Na2MnZnSb2 (P-4m2)

The starting structure is that of NaMnAs (P4/nmm), with half of the Mn replaced by Zn and As replaced by Sb in one ordered arrangement.

Method
The geometry is from PBE (VASP, 500 eV cutoff) under symmetry constraints. Values from the machine-learned potential SevenNet-0 follow a separate relaxation.

Computing times, on virtual CPUs of a shared server
Method | k-points | One run
PBE (VASP) | 4×4×4 | 4.3 min on 2 CPUs
SevenNet-0 | n/a | under 1 s on 1 CPU
One run is the wall time to compute the 12-atom cell from scratch, at fixed geometry with those k-points, plus any analysis of its bands, orbitals and charges, which differs between methods.

The formation energy's elemental references include antiferromagnetic fcc Mn. Bulk Na2MnZnSb2 was computed with one antiparallel order, which can lower its symmetry. At its relaxed geometry under PBE, the parallel order ends about 205 meV per magnetic atom higher, and no other order was tried.

Structure
Tetragonal, P-4m2 (No. 115), with a = 4.418 Å, c = 7.533 Å
Na 2g (1/2, 0, 0.345)
Mn 1a (0, 0, 0)
Zn 1b (1/2, 1/2, 0)
Sb 2g (0, 1/2, 0.222)

Properties
Property | PBE | SevenNet-0
Band gap (eV) | 0.37 | n/a
Formation energy (eV/atom) | −0.275 | −0.231
Volume per atom (Å³) | 24.50 | 25.08
Bulk modulus (GPa) | n/a | 24
Harmonic-mean electron mass (m_e) | 0.216 | n/a
Harmonic-mean hole mass (m_e) | 0.21 | n/a

In PBE the gap is indirect; the valence edge is mainly Sb p and Mn d; the conduction edge is mainly Mn d and Zn s.

Stability
At 0 K, SevenNet-0 finds no imaginary vibration in a supercell of 48 atoms.